Crystal record: AgCd2AlS4 (I-42m)

AgCd2AlS4 was derived from AgHg2AlTe4 (I-42m) by replacing Hg by Cd, then replacing Te by S.

Method
Structure relaxed by HSE06 in the program VASP. Also run on that structure: TASK (GPAW). Relaxed separately: r2SCAN (VASP) and the machine-learned potential PET-MAD-S 1.6+D3(BJ).

Computing times, on virtual CPUs of a shared Intel Xeon server
Method | k-points | One run
HSE06 (VASP) | 2×2×2 | not given
r2SCAN (VASP) | 6×6×6 | not given
TASK (GPAW) | 6×6×6 | 4.2 min on 2 CPUs
TPSSh (VASP) | 3×3×3 | not given
PET-MAD-S 1.6+D3(BJ) | n/a | under 1 s on 1 CPU
One run is the wall time to compute the 8-atom cell from scratch, at fixed geometry with those k-points, plus any analysis of its bands, orbitals and charges, which differs between methods. Semilocal runs correct the energies, forces and stresses of HSE06 (VASP) and TPSSh (VASP) for a coarse k-mesh, and a single run's time leaves them out.

The formation energy's elemental references include the S8 molecule. TASK is a meta-GGA for band gaps, whose exchange depends strongly on the kinetic energy density, with LDA correlation. The HSE06 k-mesh is coarse, which can put its gap about 0.1 eV off.

Structure
{"space_group": "I-42m (No. 121)", "abc_angstrom": [5.825, 5.825, 11.039], "angles": [90, 90, 90], "sites": [["Al", "2b", 0, 0, 0.5], ["Ag", "2a", 0, 0, 0], ["S", "8i", 0.2738, 0.2738, 0.1158], ["Cd", "4d", 0, 0.5, 0.25]]}

Al has 4 S at 2.26 Å; Cd has 4 S at 2.54 Å; Ag has 4 S at 2.59 Å.

Stability
At 0 K, PBEsol in the program VASP finds no imaginary vibration at the zone centre.

Properties
Property | Method and value
Band gap (eV) | HSE06 gives 2.50, r2SCAN gives 1.78, TASK gives 2.75
Formation energy (eV/atom) | HSE06 gives −0.822, r2SCAN gives −0.860, PET-MAD-S 1.6+D3(BJ) gives −0.916
Volume per atom (Å³) | HSE06 gives 23.41, r2SCAN gives 23.26, PET-MAD-S 1.6+D3(BJ) gives 22.85
Bulk modulus (GPa) | HSE06 gives 62, r2SCAN gives 65, PET-MAD-S 1.6+D3(BJ) gives 65
Harmonic-mean electron mass (m_e) | r2SCAN gives 0.203, TASK gives 0.256
Harmonic-mean hole mass (m_e) | r2SCAN gives 1.33, TASK gives 1.49

In HSE06 the gap is nearly direct; the conduction edge is mainly S s and Cd s.